Crystal record: Zn8Se3Te5 (Cm)

The starting structure is that of ZnTe (P6_3mc), with 3/8 of the Te replaced by Se in one ordered arrangement.

Structure relaxed by r2SCAN in our DFT code. Relaxed separately: PBEsol (our DFT code) and the machine-learned potential SevenNet-l3i5.

Computing times, on virtual CPUs of a shared AMD EPYC server
Method | k-points | One run
r2SCAN (our DFT code) | 7×7×7 | 3.6 min on 6 CPUs
r2SCAN (VASP) | 7×7×7 | not given
PBEsol (our DFT code) | 7×7×7 | 5.7 min on 4 CPUs
r2SCAN+D4 (our DFT code) | 7×7×7 | 2.6 min on 4 CPUs
HSE06 (VASP) | 3×3×3 | not given
SevenNet-l3i5 | n/a | under 1 s on 1 CPU
One run is the wall time to compute the 16-atom cell from scratch, at fixed geometry with those k-points, plus any analysis of its bands, orbitals and charges, which differs between methods. Semilocal runs correct the energies, forces and stresses of HSE06 (VASP) for a coarse k-mesh, and a single run's time leaves them out.

Property | r2SCAN | PBEsol | SevenNet-l3i5
Formation energy (eV/atom) | −0.640 | −0.474 | −0.541
Bulk modulus (GPa) | n/a | 54 | 48
Shear modulus (GPa) | n/a | 25 | 19

At 0 K, PBEsol finds no imaginary vibration at the zone centre.

The crystal is monoclinic (Cm). Its primitive cell in extended XYZ format, in Å:
16
Lattice="0 4.2023 0 -1.8458 0 7.0344 14.2712 -2.1011 -0.0141" pbc="T T T"
Zn 12.847 2.101 4.623
Zn 1.801 2.101 6.718
Zn 13.819 0 1.118
Zn 2.692 0 3.229
Zn 6.413 2.101 2.935
Zn 9.455 0 5.091
Zn 5.659 0 6.496
Zn 10.407 2.101 1.388
Se 11.857 0 5.634
Se 9.9 0 0.1
Se 12.778 2.101 2.079
Te 1.144 0 5.318
Te 6.211 2.101 0.345
Te 2.11 2.101 1.8
Te 5.233 0 3.909
Te 8.946 2.101 3.601